Relaxed structures: ZnTiN2

Shear strain was applied to ZnTiN2 between [001] and [100]. The strain is the decrease of the right angle between them, in hundredths of a radian. Only the atoms relaxed in the strained cells.

ZnTiN2 (I-42d), +1.12% shear strain between [001] and [100], relaxed in r2SCAN:
{"group": "C2", "cell": {"a": 10.169, "b": 4.576, "c": 4.576, "beta": 116.1}, "sites": [["N", "2a", 0, 0.3968, 0], ["N", "2b", 0, 0.8516, 0.5], ["N", "4c", 0.25, 0.374, 0.7726], ["Ti", "4c", 0.125, 0.6258, 0.8744], ["Zn", "4c", 0.125, 0.126, 0.3753]]}

ZnTiN2 (I-42d), +1.12% shear strain between [001] and [100], relaxed in PBEsol:
{"group": "C2", "cell": {"a": 10.135, "b": 4.552, "c": 4.552, "beta": 116.04}, "sites": [["N", "2a", 0, 0.3958, 0], ["N", "2b", 0, 0.8526, 0.5], ["N", "4c", 0.25, 0.3738, 0.7715], ["Ti", "4c", 0.125, 0.6258, 0.8744], ["Zn", "4c", 0.125, 0.1261, 0.3752]]}

ZnTiN2 (I-42d), +2.25% shear strain between [001] and [100], relaxed in r2SCAN:
{"group": "C2", "cell": {"a": 10.123, "b": 4.576, "c": 4.577, "beta": 115.58}, "sites": [["N", "2a", 0, 0.396, 0], ["N", "2b", 0, 0.8508, 0.5], ["N", "4c", 0.25, 0.3729, 0.7726], ["Ti", "4c", 0.125, 0.6266, 0.8738], ["Zn", "4c", 0.125, 0.1271, 0.3755]]}

ZnTiN2 (I-42d), +2.25% shear strain between [001] and [100], relaxed in PBEsol:
{"group": "C2", "cell": {"a": 10.089, "b": 4.552, "c": 4.552, "beta": 115.52}, "sites": [["N", "2a", 0, 0.395, 0], ["N", "2b", 0, 0.8518, 0.5], ["N", "4c", 0.25, 0.3727, 0.7715], ["Ti", "4c", 0.125, 0.6267, 0.8737], ["Zn", "4c", 0.125, 0.1273, 0.3754]]}

ZnTiN2 (I-42d), +3.38% shear strain between [001] and [100], relaxed in r2SCAN:
{"group": "C2", "cell": {"a": 10.077, "b": 4.576, "c": 4.577, "beta": 115.06}, "sites": [["N", "2a", 0, 0.3953, 0], ["N", "2b", 0, 0.8499, 0.5], ["N", "4c", 0.25, 0.3719, 0.7726], ["Ti", "4c", 0.125, 0.6274, 0.8732], ["Zn", "4c", 0.125, 0.1281, 0.3758]]}

ZnTiN2 (I-42d), +3.38% shear strain between [001] and [100], relaxed in PBEsol:
{"group": "C2", "cell": {"a": 10.044, "b": 4.552, "c": 4.552, "beta": 115.0}, "sites": [["N", "2a", 0, 0.3942, 0], ["N", "2b", 0, 0.8509, 0.5], ["N", "4c", 0.25, 0.3715, 0.7715], ["Ti", "4c", 0.1251, 0.6275, 0.8731], ["Zn", "4c", 0.1249, 0.1284, 0.3756]]}
